Relaxed structures: Ag2Te

Films of Ag2Te with (001) faces were cut to different thicknesses. Each has the bulk's composition, and bare surfaces. The in-plane lattice was held at the bulk's, and all atoms relaxed.

The (001) surface of Ag2Te (P21/c), 11.4 Å film, relaxed in r2SCAN (VASP):
18
Lattice="7.9892 0 0 0 4.5009 0 0 0 23.0014" pbc="T T F"
Ag 3.735 3.179 6.944
Ag 6.581 3.158 6.888
Te 1.14 3.986 7.354
Te 5.141 0.95 7.761
Ag 7.758 1.574 8.909
Ag 2.587 1.661 8.983
Ag 4.108 3.931 10.237
Ag 1.174 3.9 10.282
Te 6.595 2.946 11.212
Te 2.67 1.555 11.789
Ag 0.102 0.601 12.719
Ag 5.157 0.57 12.764
Ag 6.679 2.84 14.018
Ag 1.507 2.927 14.092
Te 4.124 3.551 15.24
Te 0.136 0.515 15.647
Ag 2.684 1.343 16.113
Ag 5.53 1.322 16.057

The (001) surface of Ag2Te (P21/c), 15.2 Å film, relaxed in r2SCAN (VASP):
24
Lattice="7.9892 0 0 0 4.5009 0 0 0 26.795" pbc="T T F"
Ag 3.716 3.098 6.935
Ag 6.577 3.074 6.892
Te 1.126 3.933 7.322
Te 5.131 0.872 7.739
Ag 7.735 1.49 8.928
Ag 2.573 1.56 8.952
Ag 1.184 3.775 10.236
Ag 4.116 3.866 10.212
Te 6.571 2.847 11.236
Te 2.629 1.496 11.759
Ag 5.207 0.594 12.641
Ag 0.13 0.402 12.675
Ag 6.685 2.652 14.12
Ag 1.608 2.844 14.154
Te 4.186 3.746 15.036
Te 0.244 0.597 15.559
Ag 5.631 1.525 16.559
Ag 2.699 1.615 16.583
Ag 4.241 3.81 17.843
Ag 7.069 3.74 17.866
Te 1.684 3.122 19.056
Te 5.689 1.683 19.473
Ag 0.237 0.823 19.903
Ag 3.099 0.848 19.86
